Relaxed structures: Pt2Pd4GeSi2

Films of Pt2Pd4GeSi2 with (110) faces were cut to different thicknesses. Each has the bulk's composition, and bare surfaces. Indices refer to the conventional cell of the ordered crystal (Amm2). The in-plane lattice was held at the bulk's, and all atoms relaxed.

The (110) surface of Pt2Pd4GeSi2 (Amm2), 5.2 Å film, relaxed in PBE:
27
Lattice="6.7707 0 0 0 11.6033 0 0 0 17.8911" pbc="T T F"
Pd 1.044 8.765 6.769
Si 0.438 3.523 6.957
Pd 2.845 3.546 6.959
Pt 5.697 5.277 7.342
Ge 6.018 11.38 7.341
Pt 3.551 11.431 7.544
Pd 1.171 1.35 7.634
Pd 5.306 2.399 8.006
Pd 5.32 8.961 7.954
Pd 2.854 6.844 8.067
Si 0.324 7.003 8.11
Si 2.949 9.2 8.059
Pt 1.269 4.67 8.946
Ge 3.917 4.67 8.946
Pt 1.027 10.472 8.946
Si 2.949 0.14 9.832
Si 0.324 2.337 9.781
Pd 2.854 2.496 9.824
Pd 5.32 0.379 9.937
Pd 5.306 6.942 9.885
Pd 1.171 7.991 10.257
Pt 3.551 9.513 10.347
Pt 5.697 4.064 10.549
Ge 6.018 9.563 10.55
Si 0.438 5.818 10.934
Pd 2.845 5.795 10.932
Pd 1.044 0.576 11.122

The (110) surface of Pt2Pd4GeSi2 (Amm2), 6.9 Å film, relaxed in PBE:
36
Lattice="6.7707 0 0 0 11.6033 0 0 0 19.6124" pbc="T T F"
Pd 1.3 8.906 6.675
Ge 6.637 10.906 7.159
Pd 2.325 3.849 7.257
Pd 2.883 6.649 7.259
Si 6.764 3.594 7.477
Si 0.476 6.784 7.48
Pt 4.217 11.005 7.467
Pt 5.325 5.411 7.555
Pd 0.851 1.493 8.003
Si 3.32 8.871 7.978
Pd 5.702 8.549 8.065
Pd 4.696 2.581 8.277
Pt 1.774 10.608 8.886
Si 3.31 0.78 9.235
Ge 3.342 5.033 9.2
Pt 0.728 5.148 9.34
Pd 1.554 7.846 9.485
Pd 5.734 0.183 9.624
Pd 2.348 2.79 9.989
Pd 4.939 6.731 10.128
Pt 4.114 9.428 10.273
Si 6.695 2.193 10.377
Ge 6.728 9.543 10.412
Pt 5.159 3.969 10.726
Pd 1.31 0.393 11.335
Pd 2.316 6.028 11.547
Pd 4.236 1.48 11.609
Si 6.705 5.706 11.635
Pt 0.831 3.572 12.146
Si 3.861 7.792 12.133
Pt 1.939 9.165 12.058
Si 3.378 10.983 12.136
Pd 6.269 7.928 12.353
Pd 5.71 10.727 12.356
Ge 3.252 3.67 12.454
Pd 4.686 5.671 12.938
